Relaxed structures: Pd2AuIn

In Pd2AuIn, every In atom was replaced by Li, Ag, Hg or Bi. Each began in the structure of Pd2AuIn, and the atoms and the lattice relaxed within its symmetry.

Pd2AuIn (Fm-3m), unstable to distortion according to a learned potential, relaxed in r2SCAN (VASP):
{"group": "Fm-3m", "cell": {"a": 6.449}, "sites": [["Au", "4b", 0, 0, 0.5], ["In", "4a", 0, 0, 0], ["Pd", "8c", 0.25, 0.25, 0.25]]}

Pd2AuIn (Fm-3m), unstable to distortion according to a learned potential, relaxed in vdW-DF-cx (SIESTA):
{"group": "Fm-3m", "cell": {"a": 6.438}, "sites": [["Au", "4b", 0, 0, 0.5], ["In", "4a", 0, 0, 0], ["Pd", "8c", 0.25, 0.25, 0.25]]}

Pd2AuLi (Fm-3m), unstable to distortion according to a learned potential, relaxed in LDA (VASP):
{"group": "Fm-3m", "cell": {"a": 6.133}, "sites": [["Au", "4b", 0, 0, 0.5], ["Li", "4a", 0, 0, 0], ["Pd", "8c", 0.25, 0.25, 0.25]]}

Pd2AuLi (Fm-3m), unstable to distortion according to a learned potential, relaxed in r2SCAN (VASP):
{"group": "Fm-3m", "cell": {"a": 6.251}, "sites": [["Au", "4b", 0, 0, 0.5], ["Li", "4a", 0, 0, 0], ["Pd", "8c", 0.25, 0.25, 0.25]]}

Pd2AuLi (Fm-3m), unstable to distortion according to a learned potential, relaxed in vdW-DF-cx (SIESTA):
{"group": "Fm-3m", "cell": {"a": 6.224}, "sites": [["Au", "4b", 0, 0, 0.5], ["Li", "4a", 0, 0, 0], ["Pd", "8c", 0.25, 0.25, 0.25]]}

Pd2AuAg (Fm-3m), relaxed in LDA (VASP):
{"group": "Fm-3m", "cell": {"a": 6.255}, "sites": [["Ag", "4a", 0, 0, 0], ["Au", "4b", 0, 0, 0.5], ["Pd", "8c", 0.25, 0.25, 0.25]]}

Pd2AuAg (Fm-3m), relaxed in r2SCAN (VASP):
{"group": "Fm-3m", "cell": {"a": 6.384}, "sites": [["Ag", "4a", 0, 0, 0], ["Au", "4b", 0, 0, 0.5], ["Pd", "8c", 0.25, 0.25, 0.25]]}

Pd2AuAg (Fm-3m), relaxed in vdW-DF-cx (SIESTA):
{"group": "Fm-3m", "cell": {"a": 6.34}, "sites": [["Ag", "4a", 0, 0, 0], ["Au", "4b", 0, 0, 0.5], ["Pd", "8c", 0.25, 0.25, 0.25]]}

Pd2AuHg (Fm-3m), relaxed in LDA (VASP):
{"group": "Fm-3m", "cell": {"a": 6.352}, "sites": [["Au", "4b", 0, 0, 0.5], ["Hg", "4a", 0, 0, 0], ["Pd", "8c", 0.25, 0.25, 0.25]]}

Pd2AuHg (Fm-3m), relaxed in r2SCAN (VASP):
{"group": "Fm-3m", "cell": {"a": 6.476}, "sites": [["Au", "4b", 0, 0, 0.5], ["Hg", "4a", 0, 0, 0], ["Pd", "8c", 0.25, 0.25, 0.25]]}

Pd2AuHg (Fm-3m), relaxed in vdW-DF-cx (SIESTA):
{"group": "Fm-3m", "cell": {"a": 6.433}, "sites": [["Au", "4b", 0, 0, 0.5], ["Hg", "4a", 0, 0, 0], ["Pd", "8c", 0.25, 0.25, 0.25]]}

Pd2AuBi (Fm-3m), relaxed in LDA (VASP):
{"group": "Fm-3m", "cell": {"a": 6.519}, "sites": [["Au", "4b", 0, 0, 0.5], ["Bi", "4a", 0, 0, 0], ["Pd", "8c", 0.25, 0.25, 0.25]]}

Pd2AuBi (Fm-3m), relaxed in vdW-DF-cx (SIESTA):
{"group": "Fm-3m", "cell": {"a": 6.625}, "sites": [["Au", "4b", 0, 0, 0.5], ["Bi", "4a", 0, 0, 0], ["Pd", "8c", 0.25, 0.25, 0.25]]}

Pd2AuAg (Fm-3m), held on the lattice of Pd2AuIn, relaxed in LDA (VASP):
{"group": "Fm-3m", "cell": {"a": 6.341}, "sites": [["Ag", "4a", 0, 0, 0], ["Au", "4b", 0, 0, 0.5], ["Pd", "8c", 0.25, 0.25, 0.25]]}

Pd2AuAg (Fm-3m), held on the lattice of Pd2AuIn, relaxed in r2SCAN (VASP):
{"group": "Fm-3m", "cell": {"a": 6.449}, "sites": [["Ag", "4a", 0, 0, 0], ["Au", "4b", 0, 0, 0.5], ["Pd", "8c", 0.25, 0.25, 0.25]]}

Pd2AuAg (Fm-3m), held on the lattice of Pd2AuIn, relaxed in vdW-DF-cx (SIESTA):
{"group": "Fm-3m", "cell": {"a": 6.438}, "sites": [["Ag", "4a", 0, 0, 0], ["Au", "4b", 0, 0, 0.5], ["Pd", "8c", 0.25, 0.25, 0.25]]}
